Relaxed structures: ZnGeAs2

In ZnGeAs2, one Ge atom in 10 was replaced by Nb or Pb. All runs used one cell of 40 atoms, in which the atoms and the lattice relaxed.

ZnGeAs2 (I-42d), relaxed in r2SCAN0:
{"group": "I-42d", "cell": {"a": 5.658, "c": 11.128}, "sites": [["As", "8d", 0.2457, 0.25, 0.625], ["Ge", "4b", 0, 0, 0.5], ["Zn", "4a", 0, 0, 0]]}

Nb substituting for Ge in ZnGeAs2 (I-42d), 1 in 10, spin-polarized, relaxed in HSE06:
{"group": "I-4", "cell": {"a": 12.741, "c": 11.304}, "sites": [["As", "8g", 0.0484, 0.1524, 0.1244], ["As", "8g", 0.0487, 0.6482, 0.8761], ["As", "8g", 0.052, 0.6506, 0.3738], ["As", "8g", 0.0538, 0.1479, 0.6324], ["As", "8g", 0.2481, 0.7516, 0.6208], ["Ge", "2d", 0, 0.5, 0.75], ["Ge", "8g", 0.1002, 0.3004, 0.0006], ["Ge", "8g", 0.103, 0.7964, 0.245], ["Nb", "2b", 0, 0, 0.5], ["Zn", "2a", 0, 0, 0], ["Zn", "2c", 0, 0.5, 0.25], ["Zn", "8g", 0.0962, 0.2993, 0.5017], ["Zn", "8g", 0.1005, 0.799, 0.7525]]}

Nb substituting for Ge in ZnGeAs2 (I-42d), 1 in 10, spin-polarized, relaxed in PBEsol:
{"group": "I-4", "cell": {"a": 12.635, "c": 11.265}, "sites": [["As", "8g", 0.0494, 0.15, 0.1247], ["As", "8g", 0.05, 0.6494, 0.3737], ["As", "8g", 0.0508, 0.6495, 0.8759], ["As", "8g", 0.0524, 0.1493, 0.6306], ["As", "8g", 0.2462, 0.247, 0.3796], ["Ge", "2d", 0, 0.5, 0.75], ["Ge", "8g", 0.1002, 0.3003, 0.0009], ["Ge", "8g", 0.1034, 0.7966, 0.2452], ["Nb", "2b", 0, 0, 0.5], ["Zn", "2a", 0, 0, 0], ["Zn", "2c", 0, 0.5, 0.25], ["Zn", "8g", 0.0959, 0.2996, 0.5018], ["Zn", "8g", 0.1004, 0.7992, 0.752]]}

Nb substituting for Ge in ZnGeAs2 (I-42d), 1 in 10, spin-polarized, relaxed in r2SCAN:
{"group": "I-4", "cell": {"a": 12.683, "c": 11.286}, "sites": [["As", "8g", 0.0489, 0.1512, 0.1244], ["As", "8g", 0.0498, 0.6488, 0.8761], ["As", "8g", 0.0508, 0.65, 0.3738], ["As", "8g", 0.053, 0.1494, 0.632], ["As", "8g", 0.2472, 0.2475, 0.3792], ["Ge", "2d", 0, 0.5, 0.75], ["Ge", "8g", 0.1003, 0.3004, 0.0007], ["Ge", "8g", 0.1032, 0.7966, 0.2452], ["Nb", "2b", 0, 0, 0.5], ["Zn", "2a", 0, 0, 0], ["Zn", "2c", 0, 0.5, 0.25], ["Zn", "8g", 0.0963, 0.2995, 0.5017], ["Zn", "8g", 0.1004, 0.799, 0.7526]]}

Nb substituting for Ge in ZnGeAs2 (I-42d), 1 in 10, spin-polarized, relaxed in r2SCAN+rVV10:
{"group": "I-4", "cell": {"a": 12.63, "c": 11.245}, "sites": [["As", "8g", 0.049, 0.1511, 0.1243], ["As", "8g", 0.0501, 0.6488, 0.8763], ["As", "8g", 0.0507, 0.6499, 0.3737], ["As", "8g", 0.0529, 0.1496, 0.6324], ["As", "8g", 0.2469, 0.2472, 0.3794], ["Ge", "2d", 0, 0.5, 0.75], ["Ge", "8g", 0.1002, 0.3005, 0.0007], ["Ge", "8g", 0.1033, 0.7964, 0.2449], ["Nb", "2b", 0, 0, 0.5], ["Zn", "2a", 0, 0, 0], ["Zn", "2c", 0, 0.5, 0.25], ["Zn", "8g", 0.0961, 0.2992, 0.5018], ["Zn", "8g", 0.1005, 0.799, 0.7528]]}

Nb substituting for Ge in ZnGeAs2 (I-42d), 1 in 10, spin-polarized, relaxed in r2SCAN0:
{"group": "I-4", "cell": {"a": 12.651, "c": 11.223}, "sites": [["As", "8g", 0.0483, 0.1527, 0.1241], ["As", "8g", 0.0485, 0.6479, 0.8762], ["As", "8g", 0.0522, 0.6507, 0.3738], ["As", "8g", 0.0539, 0.1485, 0.6333], ["As", "8g", 0.248, 0.7516, 0.6209], ["Ge", "2d", 0, 0.5, 0.75], ["Ge", "8g", 0.1003, 0.3005, 0.0004], ["Ge", "8g", 0.1031, 0.7962, 0.2448], ["Nb", "2b", 0, 0, 0.5], ["Zn", "2a", 0, 0, 0], ["Zn", "2c", 0, 0.5, 0.25], ["Zn", "8g", 0.0963, 0.2993, 0.5017], ["Zn", "8g", 0.1006, 0.799, 0.753]]}

Pb substituting for Ge in ZnGeAs2 (I-42d), 1 in 10, relaxed in HSE06:
{"group": "I-4", "cell": {"a": 12.799, "c": 11.307}, "sites": [["As", "8g", 0.0464, 0.6477, 0.8774], ["As", "8g", 0.0482, 0.1525, 0.1237], ["As", "8g", 0.0522, 0.6515, 0.3737], ["As", "8g", 0.0543, 0.1596, 0.638], ["As", "8g", 0.2481, 0.2485, 0.3778], ["Ge", "2d", 0, 0.5, 0.75], ["Ge", "8g", 0.1018, 0.3004, 0.0004], ["Ge", "8g", 0.1027, 0.7971, 0.2453], ["Pb", "2b", 0, 0, 0.5], ["Zn", "2a", 0, 0, 0], ["Zn", "2c", 0, 0.5, 0.25], ["Zn", "8g", 0.0984, 0.3019, 0.5008], ["Zn", "8g", 0.1016, 0.7985, 0.7556]]}

Pb substituting for Ge in ZnGeAs2 (I-42d), 1 in 10, relaxed in PBEsol:
{"group": "I-4", "cell": {"a": 12.697, "c": 11.275}, "sites": [["As", "8g", 0.0485, 0.6486, 0.8776], ["As", "8g", 0.0492, 0.1503, 0.1236], ["As", "8g", 0.0503, 0.6504, 0.3737], ["As", "8g", 0.0532, 0.1622, 0.6385], ["As", "8g", 0.2458, 0.2473, 0.3778], ["Ge", "2d", 0, 0.5, 0.75], ["Ge", "8g", 0.1019, 0.3002, 0.0003], ["Ge", "8g", 0.1028, 0.7971, 0.2452], ["Pb", "2b", 0, 0, 0.5], ["Zn", "2a", 0, 0, 0], ["Zn", "2c", 0, 0.5, 0.25], ["Zn", "8g", 0.098, 0.3019, 0.5006], ["Zn", "8g", 0.102, 0.7984, 0.7559]]}

Pb substituting for Ge in ZnGeAs2 (I-42d), 1 in 10, relaxed in r2SCAN:
{"group": "I-4", "cell": {"a": 12.74, "c": 11.293}, "sites": [["As", "8g", 0.0476, 0.6482, 0.8776], ["As", "8g", 0.0488, 0.1513, 0.1237], ["As", "8g", 0.0511, 0.6509, 0.3737], ["As", "8g", 0.0539, 0.1613, 0.6385], ["As", "8g", 0.2467, 0.2478, 0.3778], ["Ge", "2d", 0, 0.5, 0.75], ["Ge", "8g", 0.1019, 0.3003, 0.0004], ["Ge", "8g", 0.1028, 0.7971, 0.2451], ["Pb", "2b", 0, 0, 0.5], ["Zn", "2a", 0, 0, 0], ["Zn", "2c", 0, 0.5, 0.25], ["Zn", "8g", 0.0983, 0.3019, 0.5007], ["Zn", "8g", 0.1016, 0.7984, 0.7557]]}

Pb substituting for Ge in ZnGeAs2 (I-42d), 1 in 10, relaxed in r2SCAN+rVV10:
{"group": "I-4", "cell": {"a": 12.688, "c": 11.248}, "sites": [["As", "8g", 0.0478, 0.6482, 0.8777], ["As", "8g", 0.0488, 0.1511, 0.1236], ["As", "8g", 0.051, 0.6508, 0.3737], ["As", "8g", 0.0537, 0.1615, 0.6387], ["As", "8g", 0.2465, 0.2476, 0.3779], ["Ge", "2d", 0, 0.5, 0.75], ["Ge", "8g", 0.1019, 0.3003, 0.0004], ["Ge", "8g", 0.1029, 0.797, 0.245], ["Pb", "2b", 0, 0, 0.5], ["Zn", "2a", 0, 0, 0], ["Zn", "2c", 0, 0.5, 0.25], ["Zn", "8g", 0.0981, 0.3019, 0.5007], ["Zn", "8g", 0.1018, 0.7984, 0.756]]}

Pb substituting for Ge in ZnGeAs2 (I-42d), 1 in 10, relaxed in r2SCAN0:
{"group": "I-4", "cell": {"a": 12.705, "c": 11.22}, "sites": [["As", "8g", 0.0464, 0.6476, 0.8774], ["As", "8g", 0.0481, 0.1526, 0.1237], ["As", "8g", 0.0523, 0.6516, 0.3737], ["As", "8g", 0.0544, 0.1595, 0.638], ["As", "8g", 0.2482, 0.2485, 0.3778], ["Ge", "2d", 0, 0.5, 0.75], ["Ge", "8g", 0.1017, 0.3004, 0.0004], ["Ge", "8g", 0.1027, 0.7971, 0.2452], ["Pb", "2b", 0, 0, 0.5], ["Zn", "2a", 0, 0, 0], ["Zn", "2c", 0, 0.5, 0.25], ["Zn", "8g", 0.0984, 0.3019, 0.5008], ["Zn", "8g", 0.1015, 0.7984, 0.7556]]}
